Relaxed structures: Mg4Pd2GaAl

In Mg4Pd2GaAl, every Mg atom was replaced by Zn, Ag or Cd. Each began in the structure of Mg4Pd2GaAl, and the atoms and the lattice relaxed within its symmetry.

Mg4Pd2GaAl (P-6m2), relaxed in optB86b-vdW (VASP):
{"group": "P-6m2", "cell": {"a": 4.391, "c": 8.614}, "sites": [["Al", "1f", "2/3", "1/3", 0.5], ["Ga", "1e", "2/3", "1/3", 0], ["Mg", "2g", 0, 0, 0.331], ["Mg", "2h", "1/3", "2/3", 0.1684], ["Pd", "1a", 0, 0, 0], ["Pd", "1d", "1/3", "2/3", 0.5]]}

Zn4Pd2GaAl (P-6m2), relaxed in optB86b-vdW (VASP):
{"group": "P-6m2", "cell": {"a": 4.246, "c": 7.973}, "sites": [["Al", "1f", "2/3", "1/3", 0.5], ["Ga", "1e", "2/3", "1/3", 0], ["Pd", "1a", 0, 0, 0], ["Pd", "1d", "1/3", "2/3", 0.5], ["Zn", "2g", 0, 0, 0.3277], ["Zn", "2h", "1/3", "2/3", 0.1753]]}

Ag4Pd2GaAl (P-6m2), relaxed in PBEsol (our DFT code):
{"group": "P-6m2", "cell": {"a": 4.306, "c": 8.335}, "sites": [["Ag", "2g", 0, 0, 0.3336], ["Ag", "2h", "1/3", "2/3", 0.1682], ["Al", "1f", "2/3", "1/3", 0.5], ["Ga", "1e", "2/3", "1/3", 0], ["Pd", "1a", 0, 0, 0], ["Pd", "1d", "1/3", "2/3", 0.5]]}

Ag4Pd2GaAl (P-6m2), relaxed in optB86b-vdW (VASP):
{"group": "P-6m2", "cell": {"a": 4.331, "c": 8.457}, "sites": [["Ag", "2g", 0, 0, 0.3332], ["Ag", "2h", "1/3", "2/3", 0.169], ["Al", "1f", "2/3", "1/3", 0.5], ["Ga", "1e", "2/3", "1/3", 0], ["Pd", "1a", 0, 0, 0], ["Pd", "1d", "1/3", "2/3", 0.5]]}

Cd4Pd2GaAl (P-6m2), relaxed in optB86b-vdW (VASP):
{"group": "P-6m2", "cell": {"a": 4.407, "c": 8.796}, "sites": [["Al", "1f", "2/3", "1/3", 0.5], ["Cd", "2g", 0, 0, 0.3279], ["Cd", "2h", "1/3", "2/3", 0.1736], ["Ga", "1e", "2/3", "1/3", 0], ["Pd", "1a", 0, 0, 0], ["Pd", "1d", "1/3", "2/3", 0.5]]}

Cd4Pd2GaAl (P-6m2), held on the lattice of Mg4Pd2GaAl, relaxed in optB86b-vdW (VASP):
{"group": "P-6m2", "cell": {"a": 4.391, "c": 8.614}, "sites": [["Al", "1f", "2/3", "1/3", 0.5], ["Cd", "2g", 0, 0, 0.3281], ["Cd", "2h", "1/3", "2/3", 0.1734], ["Ga", "1e", "2/3", "1/3", 0], ["Pd", "1a", 0, 0, 0], ["Pd", "1d", "1/3", "2/3", 0.5]]}
